Crystal record: Gd2AlGaO6 (Cm)

Gd2AlGaO6 was built from InGaO3 (Cm; itself made from Ga2O3 by substitution) by replacing 50% of the Ga by Al in an ordered pattern, then replacing In by Gd.

Method
The geometry is from PBEsol (420 eV cutoff) under symmetry constraints. Values from the machine-learned potential MACE-MPA-0 follow a separate relaxation.

Computing times, on virtual CPUs of a shared Intel Xeon (Granite Rapids) server
Method | k-points | One run
PBEsol | 9×9×4 | 1.8 min on 8 CPUs
MACE-MPA-0 | n/a | under 1 s on 1 CPU
One run is the wall time to compute the 10-atom cell from scratch, at fixed geometry with those k-points, plus any analysis of its bands, orbitals and charges, which differs between methods.

A machine-learned potential finds that this structure, once disturbed, distorts and gains at least 159 meV per atom. PBEsol: Without U the 4f levels lie too near the Fermi level. Bulk Gd2AlGaO6 was computed with parallel spins. At its relaxed geometry under PBEsol, the lower of two antiparallel starts ends within 15 meV per magnetic atom, so the true order is left open.

Structure
{"space_group": "Cm (No. 8)", "abc_angstrom": [12.689, 3.181, 6.711], "angles": [90, 108.36, 90], "sites": [["O", "2a", 0.4825, 0, 0.2543], ["O", "2a", 0.5304, 0, 0.7528], ["O", "2a", 0.1691, 0, 0.5231], ["O", "2a", 0.8205, 0, 0.3961], ["O", "2a", 0.8133, 0, 0.907], ["O", "2a", 0.1373, 0, 0.1565], ["Al", "2a", 0.6424, 0, 0.3189], ["Ga", "2a", 0.9018, 0, 0.1969], ["Gd", "2a", 0.3551, 0, 0.6499], ["Gd", "2a", 0.1476, 0, 0.8445]]}

Stability
At 0 K, MACE-MPA-0 finds it unstable, with imaginary vibration at the zone centre (down to 126i cm⁻¹).

Properties
Property | PBEsol | MACE-MPA-0
Band gap (eV) | 1.21 | n/a
Formation energy (eV/atom) | −2.786 | −2.885
Spin moment per atom (μB) | 1.40 | n/a
Volume per atom (Å³) | 12.85 | 13.25

In PBEsol the valence edge is mainly O p.